Relaxed structures: Ti4CoPd

In Ti4CoPd, every Pd atom was replaced by Rh or Pt. Each began in the structure of Ti4CoPd, and the atoms and the lattice relaxed within its symmetry.

Ti4CoPd (P4/mmm), spin-polarized, relaxed in r2SCAN (VASP):
{"group": "P4/mmm", "cell": {"a": 3.029, "c": 9.927}, "sites": [["Co", "1a", 0, 0, 0], ["Pd", "1d", 0.5, 0.5, 0.5], ["Ti", "2g", 0, 0, 0.329], ["Ti", "2h", 0.5, 0.5, 0.1493]]}

Ti4CoPd (P4/mmm), spin-polarized, relaxed in SOGGA (VASP):
{"group": "P4/mmm", "cell": {"a": 2.983, "c": 9.801}, "sites": [["Co", "1a", 0, 0, 0], ["Pd", "1d", 0.5, 0.5, 0.5], ["Ti", "2g", 0, 0, 0.3279], ["Ti", "2h", 0.5, 0.5, 0.1485]]}

Ti4CoRh (P4/mmm), relaxed in r2SCAN (VASP):
{"group": "P4/mmm", "cell": {"a": 3.013, "c": 9.706}, "sites": [["Co", "1a", 0, 0, 0], ["Rh", "1d", 0.5, 0.5, 0.5], ["Ti", "2g", 0, 0, 0.3347], ["Ti", "2h", 0.5, 0.5, 0.1522]]}

Ti4CoRh (P4/mmm), relaxed in PBEsol (VASP):
{"group": "P4/mmm", "cell": {"a": 2.991, "c": 9.563}, "sites": [["Co", "1a", 0, 0, 0], ["Rh", "1d", 0.5, 0.5, 0.5], ["Ti", "2g", 0, 0, 0.334], ["Ti", "2h", 0.5, 0.5, 0.1522]]}

Ti4CoRh (P4/mmm), relaxed in SOGGA (VASP):
{"group": "P4/mmm", "cell": {"a": 2.987, "c": 9.542}, "sites": [["Co", "1a", 0, 0, 0], ["Rh", "1d", 0.5, 0.5, 0.5], ["Ti", "2g", 0, 0, 0.3341], ["Ti", "2h", 0.5, 0.5, 0.1523]]}

Ti4CoPt (P4/mmm), spin-polarized, relaxed in PBEsol (VASP):
{"group": "P4/mmm", "cell": {"a": 3.024, "c": 9.601}, "sites": [["Co", "1a", 0, 0, 0], ["Pt", "1d", 0.5, 0.5, 0.5], ["Ti", "2g", 0, 0, 0.3295], ["Ti", "2h", 0.5, 0.5, 0.1505]]}

Ti4CoPt (P4/mmm), spin-polarized, relaxed in SOGGA (VASP):
{"group": "P4/mmm", "cell": {"a": 3.019, "c": 9.577}, "sites": [["Co", "1a", 0, 0, 0], ["Pt", "1d", 0.5, 0.5, 0.5], ["Ti", "2g", 0, 0, 0.3297], ["Ti", "2h", 0.5, 0.5, 0.1507]]}

Ti4CoPt (P4/mmm), spin-polarized, relaxed in MS0 (VASP):
{"group": "P4/mmm", "cell": {"a": 3.052, "c": 9.795}, "sites": [["Co", "1a", 0, 0, 0], ["Pt", "1d", 0.5, 0.5, 0.5], ["Ti", "2g", 0, 0, 0.3326], ["Ti", "2h", 0.5, 0.5, 0.1511]]}
